Relaxed structures: GaAlNP

A uniaxial stress strained GaAlNP along [11-20]. Positive strain is tensile. Indices refer to the conventional cell of the ordered crystal (P3m1). The atoms and the rest of the lattice relaxed, so that the only stress is the imposed one.

GaAlNP (P3m1), -2.4% uniaxial strain along [11-20], relaxed in PBEsol (VASP):
{"group": "Cm", "cell": {"a": 6.129, "b": 3.417, "c": 5.831, "beta": 90.21}, "sites": [["Al", "2a", 0.3325, 0, 0.9518], ["Ga", "2a", 0.497, 0.5, 0.5301], ["N", "2a", 0.3312, 0, 0.6283], ["P", "2a", 0.0059, 0, 0.1298]]}

GaAlNP (P3m1), -1.2% uniaxial strain along [11-20], relaxed in PBEsol (VASP):
{"group": "Cm", "cell": {"a": 6.102, "b": 3.459, "c": 5.823, "beta": 90.09}, "sites": [["Al", "2a", 0.3327, 0, 0.9521], ["Ga", "2a", 0.4985, 0.5, 0.5305], ["N", "2a", 0.3323, 0, 0.6281], ["P", "2a", 0.0032, 0, 0.1293]]}

GaAlNP (P3m1), +1.2% uniaxial strain along [11-20], relaxed in PBEsol (VASP):
{"group": "Cm", "cell": {"a": 6.035, "b": 3.543, "c": 5.806, "beta": 90.11}, "sites": [["Al", "2a", 0.1664, 0.5, 0.9528], ["Ga", "2a", 0.4985, 0.5, 0.531], ["N", "2a", 0.1655, 0.5, 0.6279], ["P", "2a", 0.0029, 0, 0.1283]]}

GaAlNP (P3m1), +2.4% uniaxial strain along [11-20], relaxed in PBEsol (VASP):
{"group": "Cm", "cell": {"a": 6.004, "b": 3.585, "c": 5.796, "beta": 90.19}, "sites": [["Al", "2a", 0.1658, 0.5, 0.9533], ["Ga", "2a", 0.4972, 0.5, 0.5312], ["N", "2a", 0.1645, 0.5, 0.6278], ["P", "2a", 0.0058, 0, 0.1278]]}

GaAlNP (P3m1), +2.4% uniaxial strain along [11-20], other dimensions held, relaxed in PBEsol (VASP):
{"group": "Cm", "cell": {"a": 6.063, "b": 3.585, "c": 5.816, "beta": 90.0}, "sites": [["Al", "2a", 0.1659, 0.5, 0.0465], ["Ga", "2a", 0.4981, 0.5, 0.4689], ["N", "2a", 0.1656, 0.5, 0.3717], ["P", "2a", 0.0037, 0, 0.8729]]}
